Relaxed structures: WMoS2Te2

Biaxial strain was applied to a sheet of WMoS2Te2 in its plane. Positive strain is tensile. Only the atoms relaxed in the strained cells.

A sheet of WMoS2Te2, +1% biaxial strain in its plane, relaxed in r2SCAN (VASP):
6
Lattice="5.8564 0 0 0 3.4132 0 0 0 16.7195" pbc="T T F"
Te 3.916 0 6.54
S 0.966 1.707 6.839
Mo 0.103 0 8.358
W 2.815 1.707 8.358
S 0.966 1.707 9.877
Te 3.916 0 10.176

A sheet of WMoS2Te2, +1% biaxial strain in its plane, relaxed in PBEsol (VASP):
6
Lattice="5.7543 0 0 0 3.3619 0 0 0 16.7195" pbc="T T F"
Te 3.852 0 6.522
S 0.945 1.681 6.834
Mo 0.092 0 8.358
W 2.777 1.681 8.358
S 0.945 1.681 9.881
Te 3.852 0 10.194

A sheet of WMoS2Te2, +2% biaxial strain in its plane, relaxed in r2SCAN (VASP):
6
Lattice="5.9144 0 0 0 3.447 0 0 0 16.7195" pbc="T T F"
Te 3.955 0 6.557
S 0.976 1.724 6.845
Mo 0.113 0 8.358
W 2.834 1.724 8.358
S 0.976 1.724 9.871
Te 3.955 0 10.159

A sheet of WMoS2Te2, +2% biaxial strain in its plane, relaxed in PBEsol (VASP):
6
Lattice="5.8113 0 0 0 3.3952 0 0 0 16.7195" pbc="T T F"
Te 3.89 0 6.54
S 0.954 1.698 6.841
Mo 0.102 0 8.358
W 2.795 1.698 8.358
S 0.954 1.698 9.875
Te 3.89 0 10.176

A sheet of WMoS2Te2, +3% biaxial strain in its plane, relaxed in r2SCAN (VASP):
6
Lattice="5.9724 0 0 0 3.4808 0 0 0 16.7195" pbc="T T F"
Te 3.992 0 6.573
S 0.987 1.74 6.851
Mo 0.123 0 8.358
W 2.853 1.74 8.358
S 0.987 1.74 9.865
Te 3.992 0 10.143

A sheet of WMoS2Te2, +3% biaxial strain in its plane, relaxed in PBEsol (VASP):
6
Lattice="5.8682 0 0 0 3.4285 0 0 0 16.7195" pbc="T T F"
Te 3.928 0 6.557
S 0.964 1.714 6.848
Mo 0.111 0 8.358
W 2.814 1.714 8.358
S 0.964 1.714 9.868
Te 3.928 0 10.159
